Relaxed structures: Ag3Sn

Biaxial strain was applied to Ag3Sn in the (100) plane. Positive strain is tensile. The atoms and the rest of the lattice relaxed, so that the only stress is the imposed one.

Ag3Sn (Pmmn), relaxed in HSE06:
{"group": "Pmmn", "origin": 2, "cell": {"a": 4.84, "b": 6.037, "c": 5.221}, "sites": [["Ag", "2a", 0.25, 0.25, 0.1702], ["Ag", "4e", 0.25, 0.0008, 0.664], ["Sn", "2b", 0.25, 0.75, 0.1709]]}

Ag3Sn (Pmmn), -2% biaxial strain in the (100) plane, relaxed in r2SCAN:
{"group": "Pmmn", "origin": 2, "cell": {"a": 4.936, "b": 5.923, "c": 5.068}, "sites": [["Ag", "2a", 0.25, 0.25, 0.1725], ["Ag", "4e", 0.25, 0.0008, 0.6646], ["Sn", "2b", 0.25, 0.75, 0.1708]]}

Ag3Sn (Pmmn), -2% biaxial strain in the (100) plane, relaxed in PBEsol:
{"group": "Pmmn", "origin": 2, "cell": {"a": 4.889, "b": 5.819, "c": 5.029}, "sites": [["Ag", "2a", 0.25, 0.25, 0.1717], ["Ag", "4e", 0.25, 0.001, 0.6631], ["Sn", "2b", 0.25, 0.75, 0.1675]]}

Ag3Sn (Pmmn), -2% biaxial strain in the (100) plane, relaxed in HSE06:
{"group": "Pmmn", "origin": 2, "cell": {"a": 4.931, "b": 5.914, "c": 5.118}, "sites": [["Ag", "2a", 0.25, 0.25, 0.1707], ["Ag", "4e", 0.25, 0.0004, 0.6645], ["Sn", "2b", 0.25, 0.75, 0.1704]]}

Ag3Sn (Pmmn), -1% biaxial strain in the (100) plane, relaxed in r2SCAN:
{"group": "Pmmn", "origin": 2, "cell": {"a": 4.874, "b": 5.984, "c": 5.12}, "sites": [["Ag", "2a", 0.25, 0.25, 0.173], ["Ag", "4e", 0.25, 0.0007, 0.6644], ["Sn", "2b", 0.25, 0.75, 0.1712]]}

Ag3Sn (Pmmn), -1% biaxial strain in the (100) plane, relaxed in PBEsol:
{"group": "Pmmn", "origin": 2, "cell": {"a": 4.827, "b": 5.878, "c": 5.081}, "sites": [["Ag", "2a", 0.25, 0.25, 0.1729], ["Ag", "4e", 0.25, 0.001, 0.6634], ["Sn", "2b", 0.25, 0.75, 0.168]]}

Ag3Sn (Pmmn), -1% biaxial strain in the (100) plane, relaxed in HSE06:
{"group": "Pmmn", "origin": 2, "cell": {"a": 4.883, "b": 5.974, "c": 5.17}, "sites": [["Ag", "2a", 0.25, 0.25, 0.1704], ["Ag", "4e", 0.25, 0.0006, 0.6641], ["Sn", "2b", 0.25, 0.75, 0.1705]]}

Ag3Sn (Pmmn), +1% biaxial strain in the (100) plane, relaxed in r2SCAN:
{"group": "Pmmn", "origin": 2, "cell": {"a": 4.767, "b": 6.105, "c": 5.223}, "sites": [["Ag", "2a", 0.25, 0.25, 0.1746], ["Ag", "4e", 0.25, 0.0005, 0.6635], ["Sn", "2b", 0.25, 0.75, 0.1702]]}

Ag3Sn (Pmmn), +1% biaxial strain in the (100) plane, relaxed in PBEsol:
{"group": "Pmmn", "origin": 2, "cell": {"a": 4.716, "b": 5.997, "c": 5.183}, "sites": [["Ag", "2a", 0.25, 0.25, 0.1751], ["Ag", "4e", 0.25, 0.0009, 0.6628], ["Sn", "2b", 0.25, 0.75, 0.1666]]}

Ag3Sn (Pmmn), +1% biaxial strain in the (100) plane, relaxed in HSE06:
{"group": "Pmmn", "origin": 2, "cell": {"a": 4.8, "b": 6.095, "c": 5.274}, "sites": [["Ag", "2a", 0.25, 0.25, 0.17], ["Ag", "4e", 0.25, 0.0009, 0.6638], ["Sn", "2b", 0.25, 0.75, 0.1713]]}

Ag3Sn (Pmmn), +2% biaxial strain in the (100) plane, relaxed in r2SCAN:
{"group": "Pmmn", "origin": 2, "cell": {"a": 4.715, "b": 6.165, "c": 5.275}, "sites": [["Ag", "2a", 0.25, 0.25, 0.1754], ["Ag", "4e", 0.25, 0.0004, 0.663], ["Sn", "2b", 0.25, 0.75, 0.1692]]}

Ag3Sn (Pmmn), +2% biaxial strain in the (100) plane, relaxed in PBEsol:
{"group": "Pmmn", "origin": 2, "cell": {"a": 4.666, "b": 6.056, "c": 5.234}, "sites": [["Ag", "2a", 0.25, 0.25, 0.1768], ["Ag", "4e", 0.25, 0.0009, 0.6627], ["Sn", "2b", 0.25, 0.75, 0.1659]]}

Ag3Sn (Pmmn), +2% biaxial strain in the (100) plane, relaxed in HSE06:
{"group": "Pmmn", "origin": 2, "cell": {"a": 4.758, "b": 6.155, "c": 5.327}, "sites": [["Ag", "2a", 0.25, 0.25, 0.1703], ["Ag", "4e", 0.25, 0.0011, 0.6637], ["Sn", "2b", 0.25, 0.75, 0.1716]]}

Ag3Sn (Pmmn), +2% biaxial strain in the (100) plane, other dimensions held, relaxed in r2SCAN:
{"group": "Pmmn", "origin": 2, "cell": {"a": 4.818, "b": 6.165, "c": 5.275}, "sites": [["Ag", "2a", 0.25, 0.25, 0.1755], ["Ag", "4e", 0.25, 0.0004, 0.6631], ["Sn", "2b", 0.25, 0.75, 0.1701]]}

Ag3Sn (Pmmn), +2% biaxial strain in the (100) plane, other dimensions held, relaxed in PBEsol:
{"group": "Pmmn", "origin": 2, "cell": {"a": 4.769, "b": 6.056, "c": 5.234}, "sites": [["Ag", "2a", 0.25, 0.25, 0.1768], ["Ag", "4e", 0.25, 0.0009, 0.6624], ["Sn", "2b", 0.25, 0.75, 0.1662]]}

Ag3Sn (Pmmn), +2% biaxial strain in the (100) plane, other dimensions held, relaxed in HSE06:
{"group": "Pmmn", "origin": 2, "cell": {"a": 4.841, "b": 6.155, "c": 5.327}, "sites": [["Ag", "2a", 0.25, 0.25, 0.1706], ["Ag", "4e", 0.25, 0.001, 0.6636], ["Sn", "2b", 0.25, 0.75, 0.1714]]}
